Relaxed structures from a DFT study of La on Al's site in AlSb (F-43m)

They can include metastable forms and reference structures, such as a clean host or a free molecule. Learned potentials proposed many of the starting structures, and made any amorphous part.

A periodic cell (Al63LaSb64, charge +1, atomic moments summing to 0.5 μB), relaxed in r2SCAN+rVV10:
128
Lattice="-12.3163 0 12.3163 0 12.3163 12.3163 -12.3163 12.3163 0" pbc="T T T"
Al -12.305 15.213 2.922
Al -9.354 12.315 2.964
Al -6.174 3.111 3.094
Al -9.229 6.187 3.087
Al -3.065 6.156 3.092
Al -3.22 0.097 3.21
Al -12.29 9.159 3.21
Sb -4.613 4.628 4.635
Sb -7.684 7.709 4.634
Sb -10.759 10.773 4.648
Sb -13.854 13.866 4.646
Al -9.221 3.109 6.143
Al -6.212 12.278 6.107
Al -9.258 15.345 6.114
Al -12.329 18.354 6.059
Al -6.144 6.171 6.173
Al -9.227 9.224 6.191
Al -12.331 12.293 6.168
Al -15.399 15.408 6.183
Sb -7.682 4.627 7.705
Sb -10.779 7.674 7.708
Sb -4.6 7.717 7.717
Sb -13.864 10.752 7.701
Sb -7.686 10.765 7.731
Sb -16.938 13.839 7.696
Sb -10.785 13.837 7.699
Sb -13.856 16.944 7.725
Al -9.104 0.093 9.098
Al -12.305 3.142 9.191
Al -12.32 9.216 9.239
Al -15.399 12.298 9.234
Al -9.245 12.307 9.247
Al -18.45 15.408 9.236
Al -12.318 15.378 9.241
Al -6.179 15.374 9.225
Al -9.226 18.422 9.222
Al -9.226 6.154 9.251
Al -6.117 9.249 9.276
Al -15.371 18.524 9.264
Sb -10.762 4.602 10.785
Sb -13.862 7.677 10.771
Sb -7.683 7.696 10.787
Sb -16.932 10.752 10.769
Sb -10.781 10.757 10.777
Sb -4.552 10.809 10.826
Sb -13.858 13.836 10.775
Sb -7.706 13.848 10.786
Sb -19.987 13.866 10.781
Sb -16.908 16.943 10.78
Sb -10.781 16.922 10.781
Sb -13.804 20.092 10.831
La -0.619 11.382 11.716
Al -15.445 3.147 12.326
Al -12.326 6.133 12.307
Al -21.427 9.162 12.342
Al -15.395 9.216 12.313
Al -9.247 9.217 12.318
Al -18.465 12.293 12.303
Al -12.318 12.297 12.315
Al -6.167 12.32 12.337
Al -21.716 15.208 12.329
Al -15.392 15.376 12.316
Al -9.239 15.39 12.33
Al -18.579 18.349 12.305
Al -6.141 18.446 12.324
Al -12.3 18.467 12.335
Al -15.53 21.441 12.437
Sb -23.37 13.502 13.586
Sb -10.786 7.671 13.848
Sb -16.934 13.836 13.85
Sb -20.129 16.788 13.817
Sb -13.849 4.604 13.872
Sb -16.926 7.676 13.856
Sb -19.987 10.773 13.875
Sb -13.857 10.758 13.852
Sb -7.71 10.763 13.852
Sb -10.78 13.841 13.854
Sb -4.652 13.892 13.855
Sb -13.852 16.921 13.854
Sb -7.712 16.95 13.861
Sb -17.061 19.861 13.888
Sb -10.781 20.04 13.852
Sb -14.211 22.814 14.324
Al -18.443 9.226 15.407
Al -12.315 9.218 15.386
Al -6.209 9.196 15.39
Al -15.386 12.307 15.39
Al -9.237 12.312 15.395
Al -18.52 15.343 15.375
Al -12.303 15.389 15.397
Al -21.591 18.395 15.359
Al -15.412 18.418 15.41
Sb -23.133 16.792 16.824
Sb -16.904 10.766 16.949
Sb -10.78 10.764 16.923
Sb -20.085 13.787 16.865
Sb -13.847 13.846 16.93
Sb -7.705 13.866 16.926
Sb -16.974 16.879 16.92
Sb -10.769 16.948 16.921
Sb -20.05 19.938 16.901
Sb -13.846 7.698 16.952
Sb -13.884 19.932 16.984
Sb -17.006 23.045 16.965
Al -9.243 9.197 18.425
Al -15.358 9.251 18.517
Al -12.295 12.319 18.469
Al -6.17 12.333 18.463
Al -15.409 15.372 18.458
Al -18.489 18.442 18.461
Al -12.309 18.441 18.494
Al -15.404 21.537 18.479
Sb -17.003 13.841 19.949
Sb -23.065 19.869 19.894
Sb -19.984 23.046 19.943
Sb -10.775 13.89 19.983
Sb -20.034 16.883 19.977
Sb -13.883 16.93 19.986
Sb -16.95 19.987 19.999
Sb -13.809 10.809 20.083
Al -24.51 21.45 21.428
Al -15.421 12.434 21.53
Al -15.404 18.466 21.546
Al -18.47 21.538 21.545
Sb -22.641 22.835 22.757
Sb -13.926 14.058 23.027
Sb -16.968 16.934 23.065
Sb -19.968 19.937 23.065

A periodic cell (Al26LaSb27, charge +1, atomic moments summing to 0.5 μB), relaxed in r2SCAN+rVV10:
54
Lattice="9.2372 0 -9.2372 0 9.2372 -9.2372 9.2372 9.2372 0" pbc="T T T"
Sb 10.551 10.489 -17.139
Sb 13.691 13.694 -16.937
Sb 16.387 16.584 -16.37
Al 12.253 9.282 -15.457
Al 15.375 12.321 -15.383
Al 9.236 6.137 -15.233
Sb 10.781 13.73 -13.992
Sb 13.821 10.77 -13.885
Sb 13.843 16.947 -13.896
Sb 10.786 7.751 -13.814
Sb 7.72 10.864 -13.799
Sb 16.917 13.788 -13.776
Al 9.241 3.073 -12.254
Al 6.168 6.188 -12.315
Al 12.325 6.202 -12.277
Al 9.229 9.27 -12.286
Al 15.406 9.336 -12.305
Al 12.328 12.328 -12.334
Sb 11.268 16.717 -11.223
Sb 10.787 4.638 -10.761
Sb 7.7 7.72 -10.774
Sb 10.777 10.829 -10.771
Sb 4.685 10.867 -10.761
Sb 13.918 13.818 -10.805
Sb 13.879 7.761 -10.742
Sb 16.981 10.785 -10.711
Sb 7.764 13.997 -10.723
La 8.86 17.391 -9.498
Al 12.149 2.921 -9.239
Al 6.202 3.103 -9.243
Al 15.195 6.052 -9.181
Al 3.235 6.169 -9.249
Al 9.232 6.169 -9.24
Al 6.192 9.275 -9.242
Al 12.301 9.282 -9.219
Al 9.26 12.363 -9.218
Sb 7.711 4.642 -7.684
Sb 10.765 7.726 -7.711
Sb 4.667 7.757 -7.681
Sb 7.712 10.831 -7.696
Sb 13.791 10.907 -7.728
Sb 10.741 14.024 -7.745
Al 9.247 2.952 -6.303
Al 3.061 3.245 -6.18
Al 12.281 6.149 -6.199
Al 9.264 9.286 -6.17
Al 6.044 0.249 -6.077
Al 6.207 6.214 -6.142
Sb 10.766 10.902 -4.679
Sb 4.633 4.715 -4.609
Sb 7.74 7.769 -4.59
Al 3.205 0.239 -3.221
Al 9.329 6.104 -3.246
Al 6.187 3.218 -3.059

A periodic cell (Al63LaSb64, charge +1, atomic moments summing to 0.5 μB), relaxed in r2SCAN+rVV10:
128
Lattice="-12.3163 0 12.3163 0 12.3163 12.3163 -12.3163 12.3163 0" pbc="T T T"
Al -6.126 6.126 0.002
Al -6.189 3.127 3.083
Al -9.243 6.224 3.074
Al -3.24 0.146 3.216
Al -12.306 9.17 3.216
Sb -4.62 4.638 4.621
Sb -7.688 7.726 4.624
Sb -10.767 10.786 4.645
Sb -13.852 13.889 4.649
Al -6.17 0.042 6.147
Al -9.229 3.124 6.123
Al -0.006 6.073 6.073
Al -6.188 12.283 6.129
Al -9.246 15.366 6.125
Al -3.083 3.117 6.178
Al -6.152 6.178 6.16
Al -9.242 9.228 6.183
Al -12.334 12.309 6.17
Sb -7.69 4.637 7.689
Sb -10.786 7.68 7.707
Sb -4.612 7.732 7.697
Sb -13.866 10.764 7.697
Sb -7.703 10.773 7.718
Sb -16.934 13.866 7.689
Sb -10.79 13.861 7.692
Sb -13.859 16.97 7.72
Al -9.083 0.139 9.068
Al -12.31 3.1 9.22
Al -6.129 3.116 9.224
Al -9.238 6.149 9.243
Al -3.061 6.234 9.248
Al -18.459 9.232 9.225
Al -12.325 9.225 9.237
Al -15.399 12.316 9.224
Al -9.25 12.325 9.237
Al -12.321 15.403 9.234
Al -6.165 15.378 9.222
Al -6.149 9.244 9.258
Sb -10.771 4.6 10.781
Sb -13.861 7.682 10.77
Sb -7.698 7.689 10.777
Sb -16.927 10.77 10.762
Sb -10.782 10.771 10.764
Sb -4.594 10.806 10.799
Sb -19.974 13.891 10.774
Sb -13.857 13.854 10.762
Sb -7.712 13.867 10.777
Sb -10.782 16.947 10.773
Sb -16.902 16.966 10.765
Sb -13.805 20.118 10.818
La -12.715 23.68 11.963
Al -15.413 3.11 12.312
Al -12.324 6.138 12.305
Al -6.252 6.05 12.296
Al -21.424 9.185 12.315
Al -15.391 9.229 12.305
Al -9.251 9.226 12.304
Al -18.461 12.309 12.296
Al -12.317 12.313 12.303
Al -6.182 12.324 12.321
Al -21.673 15.256 12.323
Al -15.39 15.394 12.301
Al -9.243 15.41 12.32
Al -12.311 18.485 12.319
Al -15.551 21.457 12.384
Sb -23.288 13.59 13.665
Sb -16.921 7.686 13.846
Sb -10.784 7.682 13.839
Sb -13.854 10.774 13.84
Sb -7.715 10.772 13.843
Sb -16.933 13.858 13.837
Sb -10.781 13.86 13.842
Sb -4.672 13.907 13.838
Sb -20.103 16.821 13.827
Sb -13.855 16.94 13.841
Sb -10.8 20.082 13.826
Sb -13.85 4.602 13.86
Sb -19.986 10.787 13.864
Sb -7.725 16.975 13.856
Sb -17.058 19.881 13.877
Sb -14.322 22.764 14.38
Al -21.622 12.327 15.325
Al -24.616 15.266 15.278
Al -9.264 6.106 15.361
Al -15.382 6.157 15.394
Al -18.446 9.234 15.39
Al -12.315 9.23 15.374
Al -6.203 9.216 15.382
Al -15.387 12.322 15.375
Al -9.242 12.322 15.383
Al -18.503 15.36 15.382
Al -12.308 15.405 15.383
Al -15.41 18.436 15.402
Sb -23.117 16.836 16.849
Sb -13.844 7.7 16.932
Sb -16.911 10.78 16.928
Sb -10.779 10.774 16.913
Sb -20.049 13.809 16.898
Sb -13.851 13.864 16.916
Sb -7.709 13.874 16.917
Sb -16.961 16.898 16.924
Sb -10.774 16.969 16.904
Sb -20.039 19.965 16.9
Sb -13.881 19.93 17.001
Sb -17.007 23.068 16.971
Al -9.241 9.216 18.423
Al -12.304 12.324 18.447
Al -15.369 9.252 18.48
Al -15.41 15.372 18.462
Al -12.311 18.425 18.512
Al -18.484 18.457 18.458
Al -15.406 21.545 18.482
Sb -23.065 19.908 19.91
Sb -19.974 23.062 19.94
Sb -13.83 10.809 20.035
Sb -16.972 13.833 19.977
Sb -10.782 13.902 19.958
Sb -20.018 16.901 19.984
Sb -13.877 16.906 20.01
Sb -16.943 19.991 20.002
Al -24.546 21.492 21.419
Al -15.396 12.389 21.549
Al -21.538 18.442 21.534
Al -15.398 18.465 21.546
Sb -22.606 22.841 22.679
Sb -13.871 13.95 23.078
Sb -16.942 16.921 23.071
Sb -19.954 19.947 23.063

A periodic cell (Al26LaSb27, charge +2), relaxed in HSE06:
54
Lattice="9.2372 0 -9.2372 0 9.2372 -9.2372 9.2372 9.2372 0" pbc="T T T"
Sb 10.594 10.526 -17.119
Sb 13.752 13.709 -16.954
Sb 16.281 16.773 -16.299
Al 9.235 12.176 -15.525
Al 12.263 9.292 -15.449
Al 15.367 12.289 -15.377
Al 9.144 6.186 -15.191
Sb 10.755 13.713 -13.959
Sb 13.848 10.724 -13.862
Sb 13.851 16.753 -13.87
Sb 10.766 7.771 -13.822
Sb 16.941 13.715 -13.766
Sb 7.711 10.915 -13.73
Al 12.263 6.181 -12.285
Al 9.219 9.267 -12.268
Al 15.43 9.286 -12.278
Al 12.33 12.29 -12.346
Al 6.233 6.074 -12.241
Sb 11.404 16.781 -11.423
Sb 10.762 4.573 -10.776
Sb 7.714 7.693 -10.758
Sb 13.806 7.76 -10.783
Sb 4.749 10.916 -10.758
Sb 10.75 10.851 -10.766
Sb 13.939 13.719 -10.773
Sb 7.775 14.124 -10.698
Sb 17.091 10.539 -10.615
Al 3.279 6.191 -9.328
Al 9.228 6.102 -9.245
Al 15.177 6.176 -9.162
Al 6.209 9.267 -9.249
Al 12.251 9.261 -9.24
Al 2.949 12.175 -9.24
Al 15.501 12.184 -9.249
Al 9.228 12.408 -9.245
La 9.221 17.19 -9.249
Sb 10.674 14.136 -7.799
Sb 7.697 4.573 -7.711
Sb 10.744 7.689 -7.73
Sb 4.654 7.77 -7.705
Sb 7.712 10.85 -7.718
Sb 13.702 10.919 -7.733
Al 3.012 3.333 -6.223
Al 12.226 6.069 -6.249
Al 6.191 6.183 -6.207
Al 9.239 9.26 -6.218
Al 5.922 0.411 -5.947
Sb 10.75 10.912 -4.765
Sb 7.693 7.761 -4.664
Sb 4.607 4.748 -4.629
Al 3.303 0.404 -3.313
Al 9.314 6.179 -3.293
Al 6.199 3.327 -3.038
Al 9.228 12.177 -2.97

A periodic cell (Al26LaSb27, charge +1, net moment 1 μB), relaxed in HSE06:
54
Lattice="9.2372 0 -9.2372 0 9.2372 -9.2372 9.2372 9.2372 0" pbc="T T T"
Sb 10.624 10.59 -17.091
Sb 13.745 13.754 -16.934
Sb 16.384 16.619 -16.383
Al 12.269 9.289 -15.444
Al 15.37 12.314 -15.382
Al 9.207 6.13 -15.229
Sb 10.777 13.759 -13.965
Sb 13.844 10.746 -13.867
Sb 13.841 16.947 -13.872
Sb 10.771 7.754 -13.832
Sb 7.715 10.886 -13.797
Sb 16.917 13.773 -13.77
Al 6.167 6.168 -12.307
Al 12.284 6.184 -12.29
Al 9.217 9.272 -12.295
Al 15.419 9.294 -12.29
Al 12.328 12.315 -12.343
Al 18.45 12.251 -12.236
Sb 11.32 16.633 -11.312
Sb 10.76 4.608 -10.771
Sb 7.698 7.713 -10.777
Sb 13.831 7.75 -10.774
Sb 10.765 10.83 -10.781
Sb 4.681 10.887 -10.757
Sb 13.937 13.775 -10.796
Sb 17.036 10.658 -10.668
Sb 7.75 14.016 -10.726
Al 3.244 6.133 -9.265
Al 6.182 9.272 -9.255
Al 15.471 12.257 -9.259
La 9.156 17.414 -9.307
Al 12.2 2.987 -9.223
Al 15.217 6.116 -9.204
Al 9.228 6.153 -9.247
Al 12.281 9.272 -9.234
Al 9.234 12.362 -9.24
Sb 10.714 14.022 -7.76
Sb 7.705 4.609 -7.711
Sb 10.757 7.715 -7.717
Sb 4.646 7.754 -7.701
Sb 7.696 10.829 -7.707
Sb 13.774 10.891 -7.73
Al 9.254 2.988 -6.274
Al 3.045 3.241 -6.191
Al 6.188 6.186 -6.187
Al 12.283 6.159 -6.192
Al 9.243 9.272 -6.19
Al 6.028 0.261 -6.051
Sb 10.747 10.889 -4.695
Sb 4.613 4.716 -4.624
Sb 7.703 7.751 -4.639
Al 9.276 6.121 -3.253
Al 3.192 0.26 -3.206
Al 6.177 3.235 -3.06

A periodic cell (Al26LaSb27), relaxed in HSE06:
54
Lattice="9.2372 0 -9.2372 0 9.2372 -9.2372 9.2372 9.2372 0" pbc="T T T"
Al 12.152 12.15 -18.45
Al 15.318 15.326 -18.295
Sb 10.436 10.471 -17.277
Sb 13.724 13.728 -16.944
Sb 16.774 16.77 -16.562
Al 12.147 9.295 -15.566
Al 9.264 12.153 -15.559
Al 15.385 12.322 -15.395
Al 12.31 15.377 -15.401
Al 9.299 6.116 -15.262
Al 6.119 9.299 -15.272
Sb 13.732 10.783 -13.981
Sb 10.767 13.732 -13.985
Sb 13.851 16.924 -13.859
Sb 10.828 7.743 -13.815
Sb 7.733 10.832 -13.805
Sb 16.93 13.846 -13.845
Al 3.202 9.299 -12.352
Al 15.331 9.437 -12.38
Al 9.419 15.33 -12.389
Al 9.297 3.193 -12.337
Al 6.173 6.168 -12.302
Al 12.394 6.233 -12.253
Al 9.256 9.255 -12.286
Al 12.316 12.322 -12.328
Al 6.225 12.403 -12.25
Sb 16.808 11.115 -10.901
Sb 11.145 16.775 -10.927
Sb 7.711 7.712 -10.763
Sb 13.866 13.846 -10.783
Sb 10.833 4.673 -10.743
Sb 13.965 7.779 -10.701
Sb 4.671 10.832 -10.741
Sb 10.8 10.802 -10.747
Sb 7.779 13.969 -10.695
Al 6.134 3.195 -9.175
Al 3.213 6.115 -9.172
Al 9.257 6.187 -9.218
Al 6.19 9.255 -9.217
Al 12.354 9.29 -9.184
Al 9.291 12.351 -9.183
Sb 10.797 7.732 -7.678
Sb 7.729 10.802 -7.674
Sb 7.732 4.673 -7.641
Sb 4.661 7.744 -7.645
Sb 13.892 10.83 -7.648
Sb 10.825 13.899 -7.649
Al 3.134 3.135 -6.102
Al 6.222 6.233 -6.078
Al 9.291 9.29 -6.119
Sb 4.677 4.686 -4.56
Sb 10.826 10.829 -4.579
Sb 7.774 7.78 -4.509
La 8.432 8.383 -0.8

A periodic cell (Al26LaSb27, charge -1, net moment 1 μB), relaxed in HSE06:
54
Lattice="9.2372 0 -9.2372 0 9.2372 -9.2372 9.2372 9.2372 0" pbc="T T T"
Al 12.139 12.128 -18.442
Al 15.277 15.337 -18.258
Sb 10.423 10.439 -17.289
Sb 13.727 13.687 -16.934
Sb 16.845 16.844 -16.658
Al 12.157 9.331 -15.556
Al 9.27 12.13 -15.572
Al 12.314 15.344 -15.399
Al 9.278 6.15 -15.29
Al 6.125 9.263 -15.301
Sb 10.78 13.688 -13.985
Sb 13.785 10.738 -13.932
Sb 16.932 13.854 -13.862
Sb 13.843 16.912 -13.866
Sb 10.829 7.744 -13.822
Sb 7.719 10.816 -13.817
Al 9.457 15.33 -12.426
Al 9.295 3.208 -12.334
Al 6.168 6.16 -12.308
Al 3.17 9.259 -12.342
Al 9.256 9.253 -12.289
Al 15.41 9.449 -12.3
Al 12.339 12.292 -12.324
Al 6.219 12.392 -12.254
Al 12.391 6.249 -12.245
Sb 11.042 16.848 -10.855
Sb 7.713 7.7 -10.762
Sb 4.659 10.814 -10.753
Sb 16.913 11.149 -10.802
Sb 13.849 13.856 -10.782
Sb 10.847 4.672 -10.749
Sb 13.908 7.788 -10.672
Sb 10.8 10.796 -10.736
Sb 7.763 13.963 -10.709
Al 6.138 3.207 -9.182
Al 3.183 6.149 -9.195
Al 9.26 6.169 -9.214
Al 6.187 9.252 -9.217
Al 12.344 9.281 -9.157
Al 9.288 12.361 -9.188
Sb 10.805 7.712 -7.67
Sb 7.742 10.794 -7.675
Sb 7.725 4.67 -7.628
Sb 4.653 7.744 -7.644
Sb 13.894 10.837 -7.644
Sb 10.826 13.908 -7.647
Al 3.136 3.14 -6.097
Al 6.231 6.249 -6.08
Al 9.318 9.278 -6.129
Al 6.155 12.294 -6.14
Sb 4.68 4.702 -4.555
Sb 7.807 7.783 -4.559
Sb 10.83 10.833 -4.575
La 8.144 8.224 -1.08

A periodic cell (Al26LaSb27, charge -2, net moment 2 μB), relaxed in HSE06:
54
Lattice="9.2372 0 -9.2372 0 9.2372 -9.2372 9.2372 9.2372 0" pbc="T T T"
Al 12.163 12.155 -18.421
Al 15.313 15.336 -18.286
Sb 10.449 10.477 -17.263
Sb 13.743 13.73 -16.932
Sb 16.878 16.898 -16.7
Al 12.162 9.335 -15.55
Al 9.291 12.156 -15.548
Al 15.394 12.31 -15.385
Al 12.314 15.369 -15.392
Al 9.245 6.151 -15.318
Al 6.139 9.25 -15.31
Sb 10.774 13.735 -13.963
Sb 13.77 10.77 -13.941
Sb 13.85 16.918 -13.859
Sb 10.815 7.731 -13.839
Sb 7.71 10.825 -13.829
Sb 16.935 13.853 -13.847
Al 9.431 15.348 -12.389
Al 9.263 3.164 -12.31
Al 6.168 6.162 -12.305
Al 12.373 6.236 -12.256
Al 3.17 9.255 -12.329
Al 9.251 9.256 -12.306
Al 15.383 9.466 -12.329
Al 12.324 12.311 -12.32
Al 6.21 12.384 -12.264
Sb 10.832 4.657 -10.754
Sb 7.713 7.708 -10.761
Sb 4.652 10.828 -10.759
Sb 13.861 13.854 -10.777
Sb 11.012 16.916 -10.822
Sb 13.874 7.794 -10.696
Sb 10.796 10.791 -10.742
Sb 16.967 11.02 -10.745
Sb 7.762 13.874 -10.706
Al 6.161 3.162 -9.214
Al 3.156 6.155 -9.229
Al 9.257 6.165 -9.216
Al 6.173 9.257 -9.22
Al 12.34 9.276 -9.175
Al 9.286 12.342 -9.19
Sb 4.638 7.732 -7.657
Sb 10.799 7.717 -7.673
Sb 7.738 10.791 -7.675
Sb 13.894 10.826 -7.653
Sb 10.816 13.903 -7.66
Sb 7.718 4.655 -7.644
Al 3.125 3.133 -6.112
Al 6.218 6.234 -6.1
Al 9.305 9.277 -6.128
Sb 4.669 4.69 -4.568
Sb 7.777 7.796 -4.6
Sb 10.826 10.829 -4.576
La 8.003 7.999 -1.229

A periodic cell (Al26LaSb27, charge -4), relaxed in HSE06:
54
Lattice="9.2372 0 -9.2372 0 9.2372 -9.2372 9.2372 9.2372 0" pbc="T T T"
Sb 14.139 13.983 -17.16
Sb 17.196 17.26 -16.95
Sb 11.569 12.271 -16.2
Al 11.938 9.357 -15.782
Al 12.15 14.879 -15.543
Al 9.18 6.228 -15.407
Al 15.352 18.316 -15.373
Al 9.054 12.111 -15.26
Sb 13.68 10.692 -14.038
Sb 13.693 16.695 -14.012
Sb 10.802 7.712 -13.867
Sb 16.906 13.814 -13.936
Sb 7.535 10.647 -13.704
Sb 10.499 13.896 -13.634
Al 15.256 9.25 -12.455
Al 12.222 12.266 -12.402
Al 15.319 15.315 -12.385
Al 12.283 6.147 -12.324
Al 9.208 9.12 -12.275
Al 12.32 18.301 -12.35
Al 6.176 12.339 -12.247
Al 9.283 15.574 -12.055
Sb 4.722 10.635 -10.889
Sb 16.814 10.681 -10.892
Sb 10.781 4.511 -10.836
Sb 7.69 7.521 -10.774
Sb 13.898 7.658 -10.78
Sb 10.769 10.695 -10.754
Sb 13.769 13.798 -10.813
Sb 7.744 13.892 -10.71
Sb 10.748 17.187 -10.542
Al 3.322 12.295 -9.428
Al 15.354 12.248 -9.332
Al 12.313 15.444 -9.287
Al 9.248 5.975 -9.214
Al 6.194 9.112 -9.241
Al 12.314 9.133 -9.213
Al 9.267 12.286 -9.205
Al 6.464 15.641 -9.183
La 9.888 1.336 -8.656
Sb 7.654 4.488 -7.686
Sb 10.785 7.537 -7.685
Sb 4.609 7.689 -7.656
Sb 7.723 10.696 -7.697
Sb 13.854 10.717 -7.686
Sb 10.782 13.892 -7.683
Al 6.165 6.125 -6.19
Al 9.259 9.127 -6.153
Al 6.086 12.27 -6.241
Al 12.305 12.283 -6.161
Sb 4.621 4.6 -4.609
Sb 7.689 7.65 -4.573
Sb 10.782 10.713 -4.611
Al 9.135 12.243 -3.119

A periodic cell (Al26LaSb27, charge -3, net moment 1 μB), relaxed in HSE06:
54
Lattice="9.2372 0 -9.2372 0 9.2372 -9.2372 9.2372 9.2372 0" pbc="T T T"
Sb 14.155 13.999 -17.099
Sb 17.171 17.208 -16.944
Sb 11.558 12.247 -16.166
Al 11.942 9.31 -15.782
Al 12.163 14.934 -15.537
Al 18.425 15.437 -15.398
Al 15.357 18.335 -15.386
Al 9.098 12.37 -15.181
Sb 13.675 10.664 -14.043
Sb 13.71 16.731 -13.998
Sb 10.803 7.687 -13.863
Sb 16.902 13.804 -13.922
Sb 7.623 10.673 -13.785
Sb 10.594 13.973 -13.569
Al 12.252 12.237 -12.383
Al 15.322 15.321 -12.386
Al 9.229 9.129 -12.289
Al 6.192 12.299 -12.271
Al 12.323 18.33 -12.345
Al 9.254 15.603 -12.038
Sb 16.803 10.635 -10.905
Sb 10.75 4.501 -10.842
Sb 7.677 7.556 -10.793
Sb 13.876 7.638 -10.791
Sb 4.682 10.671 -10.837
Sb 10.768 10.697 -10.752
Sb 13.784 13.796 -10.815
Sb 7.737 13.875 -10.727
Sb 10.769 17.181 -10.544
Al 3.323 12.412 -9.376
Al 15.342 12.21 -9.35
Al 12.318 15.427 -9.281
Al 9.23 6.008 -9.243
Al 6.186 9.127 -9.235
Al 12.307 9.124 -9.223
Al 9.264 12.288 -9.208
Al 6.442 15.624 -9.217
La 9.831 1.261 -8.668
Sb 7.635 4.494 -7.728
Sb 10.772 7.54 -7.698
Sb 4.618 7.675 -7.665
Sb 7.725 10.697 -7.699
Sb 13.843 10.706 -7.698
Sb 10.783 13.881 -7.686
Al 6.147 6.101 -6.184
Al 9.25 9.122 -6.161
Al 6.1 12.242 -6.218
Al 12.298 12.269 -6.17
Sb 4.622 4.563 -4.612
Sb 7.684 7.633 -4.593
Sb 10.774 10.704 -4.623
Al 6.006 9.211 -3.234
Al 3.05 6.111 -3.098
Al 9.124 12.21 -3.128

A periodic cell (Al26LaSb27, charge -2), relaxed in HSE06:
54
Lattice="9.2372 0 -9.2372 0 9.2372 -9.2372 9.2372 9.2372 0" pbc="T T T"
Al 12.161 12.144 -18.433
Al 15.214 15.396 -18.257
Sb 10.455 10.474 -17.26
Sb 13.761 13.684 -16.928
Sb 16.891 16.907 -16.737
Al 9.274 12.143 -15.56
Al 12.177 9.351 -15.54
Al 12.333 15.328 -15.399
Al 9.246 6.173 -15.319
Al 6.122 9.241 -15.331
Sb 10.812 13.668 -13.976
Sb 13.806 10.749 -13.915
Sb 16.939 13.863 -13.851
Sb 13.845 16.912 -13.865
Sb 10.817 7.744 -13.84
Sb 7.7 10.812 -13.831
Al 9.482 15.334 -12.484
Al 9.27 3.174 -12.317
Al 6.168 6.164 -12.306
Al 12.359 6.242 -12.252
Al 3.142 9.236 -12.338
Al 9.249 9.256 -12.302
Al 15.395 9.443 -12.279
Al 12.354 12.274 -12.3
Al 6.216 12.4 -12.259
Sb 10.834 4.653 -10.757
Sb 7.717 7.702 -10.758
Sb 4.65 10.812 -10.77
Sb 13.854 13.866 -10.775
Sb 10.95 16.894 -10.825
Sb 13.809 7.797 -10.659
Sb 10.794 10.781 -10.727
Sb 17.005 11.077 -10.713
Sb 7.771 13.963 -10.721
Al 6.145 3.168 -9.214
Al 9.258 6.149 -9.213
Al 3.148 6.172 -9.229
Al 6.177 9.255 -9.222
Al 9.279 12.357 -9.204
Al 12.326 9.275 -9.128
Sb 4.639 7.742 -7.655
Sb 10.807 7.687 -7.661
Sb 7.753 10.781 -7.678
Sb 10.809 13.917 -7.662
Sb 7.708 4.65 -7.643
Sb 13.88 10.847 -7.641
Al 3.124 3.155 -6.1
Al 6.227 6.248 -6.101
Al 9.336 9.26 -6.136
Al 6.18 12.284 -6.13
Sb 4.671 4.72 -4.56
Sb 7.838 7.767 -4.618
Sb 10.825 10.835 -4.582
La 7.947 8.038 -1.273

A periodic cell (Al26LaSb27, charge +2), relaxed in DD-RSH-CAM:
54
Lattice="9.2372 0 -9.2372 0 9.2372 -9.2372 9.2372 9.2372 0" pbc="T T T"
Sb 10.585 10.52 -17.128
Sb 13.752 13.709 -16.955
Sb 16.276 16.775 -16.293
Al 12.26 9.295 -15.452
Al 9.235 12.173 -15.527
Al 15.367 12.29 -15.377
Al 9.144 6.189 -15.194
Sb 10.754 13.714 -13.959
Sb 13.848 10.723 -13.862
Sb 13.851 16.756 -13.87
Sb 10.767 7.772 -13.823
Sb 16.942 13.715 -13.766
Sb 7.713 10.916 -13.728
Al 12.264 6.181 -12.286
Al 9.22 9.266 -12.267
Al 15.433 9.288 -12.275
Al 12.33 12.291 -12.347
Al 6.231 6.076 -12.242
Sb 11.41 16.783 -11.428
Sb 10.762 4.573 -10.777
Sb 7.714 7.693 -10.758
Sb 13.807 7.761 -10.784
Sb 4.751 10.917 -10.756
Sb 10.75 10.852 -10.766
Sb 13.939 13.719 -10.772
Sb 7.776 14.125 -10.697
Sb 17.1 10.533 -10.606
Al 3.275 6.194 -9.327
Al 9.228 6.102 -9.245
Al 15.18 6.179 -9.162
Al 6.21 9.267 -9.249
Al 12.251 9.26 -9.241
Al 2.947 12.173 -9.24
Al 15.502 12.182 -9.249
Al 9.228 12.408 -9.245
La 9.221 17.166 -9.249
Sb 10.673 14.138 -7.8
Sb 7.696 4.573 -7.71
Sb 10.744 7.689 -7.731
Sb 4.654 7.771 -7.703
Sb 7.712 10.851 -7.718
Sb 13.7 10.92 -7.735
Al 3.01 3.335 -6.225
Al 12.228 6.071 -6.247
Al 6.19 6.183 -6.206
Al 9.239 9.259 -6.218
Al 5.916 0.415 -5.942
Sb 10.749 10.913 -4.767
Sb 7.691 7.762 -4.663
Sb 4.607 4.746 -4.63
Al 3.309 0.408 -3.319
Al 9.314 6.182 -3.29
Al 6.201 3.329 -3.036
Al 9.229 12.175 -2.968
